Relaxed structures: WPdNi2Ge2

In WPdNi2Ge2, every Pd atom was replaced by Co, Ru, Ir or Pt. Each began in the structure of WPdNi2Ge2, and the atoms and the lattice relaxed within its symmetry.

WPdNi2Ge2 (P4mm), relaxed in r2SCAN+rVV10:
{"group": "P4mm", "cell": {"a": 3.599, "c": 6.217}, "sites": [["Ge", "1a", 0, 0, 0.7488], ["Ge", "1b", 0.5, 0.5, 0.2494], ["Ni", "2c", 0, 0.5, 0.9957], ["Pd", "1a", 0, 0, 0.353], ["W", "1b", 0.5, 0.5, 0.6574]]}

WPdNi2Ge2 (P4mm), relaxed in HISS:
{"group": "P4mm", "cell": {"a": 3.558, "c": 6.287}, "sites": [["Ge", "1a", 0, 0, 0.7514], ["Ge", "1b", 0.5, 0.5, 0.2448], ["Ni", "2c", 0, 0.5, 0.9946], ["Pd", "1a", 0, 0, 0.3595], ["W", "1b", 0.5, 0.5, 0.6552]]}

WCoNi2Ge2 (P4mm), spin-polarized, relaxed in PBEsol:
{"group": "P4mm", "cell": {"a": 3.521, "c": 6.156}, "sites": [["Co", "1a", 0, 0, 0.3513], ["Ge", "1a", 0, 0, 0.7396], ["Ge", "1b", 0.5, 0.5, 0.2547], ["Ni", "2c", 0, 0.5, 0.0011], ["W", "1b", 0.5, 0.5, 0.6521]]}

WCoNi2Ge2 (P4mm), spin-polarized, relaxed in HSE06:
{"group": "P4mm", "cell": {"a": 3.575, "c": 6.213}, "sites": [["Co", "1a", 0, 0, 0.3474], ["Ge", "1a", 0, 0, 0.745], ["Ge", "1b", 0.5, 0.5, 0.2516], ["Ni", "2c", 0, 0.5, 0.0035], ["W", "1b", 0.5, 0.5, 0.6491]]}

WCoNi2Ge2 (P4mm), spin-polarized, relaxed in HISS:
{"group": "P4mm", "cell": {"a": 3.569, "c": 6.176}, "sites": [["Co", "1a", 0, 0, 0.347], ["Ge", "1a", 0, 0, 0.7461], ["Ge", "1b", 0.5, 0.5, 0.2504], ["Ni", "2c", 0, 0.5, 0.0038], ["W", "1b", 0.5, 0.5, 0.6489]]}

WRuNi2Ge2 (P4mm), spin-polarized, unstable to distortion according to a learned potential, relaxed in PBEsol:
{"group": "P4mm", "cell": {"a": 3.56, "c": 6.212}, "sites": [["Ge", "1a", 0, 0, 0.7488], ["Ge", "1b", 0.5, 0.5, 0.2502], ["Ni", "2c", 0, 0.5, 0.9987], ["Ru", "1a", 0, 0, 0.3527], ["W", "1b", 0.5, 0.5, 0.6508]]}

WRuNi2Ge2 (P4mm), spin-polarized, unstable to distortion according to a learned potential, relaxed in HSE06:
{"group": "P4mm", "cell": {"a": 3.557, "c": 6.301}, "sites": [["Ge", "1a", 0, 0, 0.7491], ["Ge", "1b", 0.5, 0.5, 0.2488], ["Ni", "2c", 0, 0.5, 0.9986], ["Ru", "1a", 0, 0, 0.3565], ["W", "1b", 0.5, 0.5, 0.6484]]}

WRuNi2Ge2 (P4mm), spin-polarized, unstable to distortion according to a learned potential, relaxed in HISS:
{"group": "P4mm", "cell": {"a": 3.549, "c": 6.267}, "sites": [["Ge", "1a", 0, 0, 0.7506], ["Ge", "1b", 0.5, 0.5, 0.2471], ["Ni", "2c", 0, 0.5, 0.9984], ["Ru", "1a", 0, 0, 0.3574], ["W", "1b", 0.5, 0.5, 0.648]]}

WIrNi2Ge2 (P4mm), relaxed in PBEsol:
{"group": "P4mm", "cell": {"a": 3.591, "c": 6.153}, "sites": [["Ge", "1a", 0, 0, 0.7487], ["Ge", "1b", 0.5, 0.5, 0.2513], ["Ir", "1a", 0, 0, 0.3514], ["Ni", "2c", 0, 0.5, 0.9977], ["W", "1b", 0.5, 0.5, 0.6533]]}

WIrNi2Ge2 (P4mm), relaxed in HSE06:
{"group": "P4mm", "cell": {"a": 3.584, "c": 6.182}, "sites": [["Ge", "1a", 0, 0, 0.7514], ["Ge", "1b", 0.5, 0.5, 0.2486], ["Ir", "1a", 0, 0, 0.3559], ["Ni", "2c", 0, 0.5, 0.9967], ["W", "1b", 0.5, 0.5, 0.6507]]}

WIrNi2Ge2 (P4mm), relaxed in HISS:
{"group": "P4mm", "cell": {"a": 3.564, "c": 6.155}, "sites": [["Ge", "1a", 0, 0, 0.7534], ["Ge", "1b", 0.5, 0.5, 0.2469], ["Ir", "1a", 0, 0, 0.3573], ["Ni", "2c", 0, 0.5, 0.9967], ["W", "1b", 0.5, 0.5, 0.6489]]}

WPtNi2Ge2 (P4mm), relaxed in PBEsol:
{"group": "P4mm", "cell": {"a": 3.627, "c": 6.135}, "sites": [["Ge", "1a", 0, 0, 0.7505], ["Ge", "1b", 0.5, 0.5, 0.2498], ["Ni", "2c", 0, 0.5, 0.996], ["Pt", "1a", 0, 0, 0.3512], ["W", "1b", 0.5, 0.5, 0.6567]]}

WPtNi2Ge2 (P4mm), relaxed in r2SCAN+rVV10:
{"group": "P4mm", "cell": {"a": 3.633, "c": 6.122}, "sites": [["Ge", "1a", 0, 0, 0.7501], ["Ge", "1b", 0.5, 0.5, 0.2502], ["Ni", "2c", 0, 0.5, 0.9957], ["Pt", "1a", 0, 0, 0.3504], ["W", "1b", 0.5, 0.5, 0.6579]]}

WPtNi2Ge2 (P4mm), relaxed in HSE06:
{"group": "P4mm", "cell": {"a": 3.612, "c": 6.204}, "sites": [["Ge", "1a", 0, 0, 0.753], ["Ge", "1b", 0.5, 0.5, 0.2464], ["Ni", "2c", 0, 0.5, 0.9948], ["Pt", "1a", 0, 0, 0.357], ["W", "1b", 0.5, 0.5, 0.654]]}

WPtNi2Ge2 (P4mm), relaxed in HISS:
{"group": "P4mm", "cell": {"a": 3.592, "c": 6.177}, "sites": [["Ge", "1a", 0, 0, 0.7544], ["Ge", "1b", 0.5, 0.5, 0.2452], ["Ni", "2c", 0, 0.5, 0.9949], ["Pt", "1a", 0, 0, 0.3579], ["W", "1b", 0.5, 0.5, 0.6528]]}

WCoNi2Ge2 (P4mm), held on the lattice of WPdNi2Ge2, spin-polarized, relaxed in r2SCAN:
{"group": "P4mm", "cell": {"a": 3.613, "c": 6.229}, "sites": [["Co", "1a", 0, 0, 0.3462], ["Ge", "1a", 0, 0, 0.7431], ["Ge", "1b", 0.5, 0.5, 0.253], ["Ni", "2c", 0, 0.5, 0.0034], ["W", "1b", 0.5, 0.5, 0.651]]}

WCoNi2Ge2 (P4mm), held on the lattice of WPdNi2Ge2, spin-polarized, relaxed in PBEsol:
{"group": "P4mm", "cell": {"a": 3.595, "c": 6.216}, "sites": [["Co", "1a", 0, 0, 0.3507], ["Ge", "1a", 0, 0, 0.7403], ["Ge", "1b", 0.5, 0.5, 0.254], ["Ni", "2c", 0, 0.5, 0.0005], ["W", "1b", 0.5, 0.5, 0.654]]}

WCoNi2Ge2 (P4mm), held on the lattice of WPdNi2Ge2, spin-polarized, relaxed in HSE06:
{"group": "P4mm", "cell": {"a": 3.579, "c": 6.303}, "sites": [["Co", "1a", 0, 0, 0.349], ["Ge", "1a", 0, 0, 0.7461], ["Ge", "1b", 0.5, 0.5, 0.2513], ["Ni", "2c", 0, 0.5, 0.0033], ["W", "1b", 0.5, 0.5, 0.647]]}

WCoNi2Ge2 (P4mm), held on the lattice of WPdNi2Ge2, spin-polarized, relaxed in HISS:
{"group": "P4mm", "cell": {"a": 3.558, "c": 6.287}, "sites": [["Co", "1a", 0, 0, 0.3492], ["Ge", "1a", 0, 0, 0.7481], ["Ge", "1b", 0.5, 0.5, 0.25], ["Ni", "2c", 0, 0.5, 0.0034], ["W", "1b", 0.5, 0.5, 0.6459]]}
